Relaxed structures: P2WO8

In a sheet of P2WO8, one P atom in 6 was replaced by N or Si. All runs used one cell of 33 atoms, in which the atoms and the in-plane lattice relaxed.

A sheet of P2WO8, relaxed in r2SCAN:
33
Lattice="0 8.8958 0 -7.704 -4.4479 0 0 0 19.4873" pbc="T T F"
O -5.136 -2.965 6.525
O -2.568 1.483 6.525
O 0 5.931 6.525
P -5.136 -2.965 7.967
P -2.568 1.483 7.967
P 0 5.931 7.967
O -6.362 -3.673 8.661
O -5.136 -1.55 8.661
O -6.478 0.775 8.661
O -3.794 0.775 8.661
O -1.342 0.775 8.661
O -2.568 2.898 8.661
O -3.91 5.223 8.661
O -1.226 5.223 8.661
O 0 7.346 8.661
W -5.136 0 9.744
W 0 0 9.744
W -2.568 4.448 9.744
O -6.478 -0.775 10.826
O -3.794 -0.775 10.826
O -1.342 -0.775 10.826
O -5.136 1.55 10.826
O 0 1.55 10.826
O -6.362 3.673 10.826
O -3.91 3.673 10.826
O -1.226 3.673 10.826
O -2.568 5.998 10.826
P -2.568 -1.483 11.52
P -5.136 2.965 11.52
P 0 2.965 11.52
O -2.568 -1.483 12.963
O -5.136 2.965 12.963
O 0 2.965 12.963

A sheet of P2WO8, relaxed in PBEsol:
33
Lattice="0 8.9148 0 -7.7204 -4.4574 0 0 0 19.4873" pbc="T T F"
O -5.147 -2.972 6.509
O -2.573 1.486 6.509
O 0 5.943 6.509
P -5.147 -2.972 7.961
P -2.573 1.486 7.961
P 0 5.943 7.961
O -6.378 -3.682 8.659
O -5.147 -1.55 8.659
O -6.49 0.775 8.659
O -3.804 0.775 8.659
O -1.343 0.775 8.659
O -2.573 2.907 8.659
O -3.916 5.233 8.659
O -1.231 5.233 8.659
O 0 7.364 8.659
W -5.147 0 9.744
W 0 0 9.744
W -2.573 4.457 9.744
O -6.49 -0.775 10.828
O -3.804 -0.775 10.828
O -1.343 -0.775 10.828
O -5.147 1.55 10.828
O 0 1.55 10.828
O -6.378 3.682 10.828
O -3.916 3.682 10.828
O -1.231 3.682 10.828
O -2.573 6.008 10.828
P -2.573 -1.486 11.527
P -5.147 2.972 11.527
P 0 2.972 11.527
O -2.573 -1.486 12.978
O -5.147 2.972 12.978
O 0 2.972 12.978

A sheet of P2WO8, relaxed in r2SCAN+rVV10:
33
Lattice="0 8.8813 0 -7.6914 -4.4406 0 0 0 19.4873" pbc="T T F"
O -5.128 -2.96 6.522
O -2.564 1.48 6.522
O 0 5.921 6.522
P -5.128 -2.96 7.965
P -2.564 1.48 7.965
P 0 5.921 7.965
O -6.352 -3.667 8.66
O -5.128 -1.547 8.66
O -6.467 0.773 8.66
O -3.788 0.773 8.66
O -1.34 0.773 8.66
O -2.564 2.894 8.66
O -3.903 5.214 8.66
O -1.224 5.214 8.66
O 0 7.334 8.66
W -5.128 0 9.744
W 0 0 9.744
W -2.564 4.441 9.744
O -6.467 -0.773 10.827
O -3.788 -0.773 10.827
O -1.34 -0.773 10.827
O -5.128 1.547 10.827
O 0 1.547 10.827
O -6.352 3.667 10.827
O -3.903 3.667 10.827
O -1.224 3.667 10.827
O -2.564 5.987 10.827
P -2.564 -1.48 11.523
P -5.128 2.96 11.523
P 0 2.96 11.523
O -2.564 -1.48 12.965
O -5.128 2.96 12.965
O 0 2.96 12.965
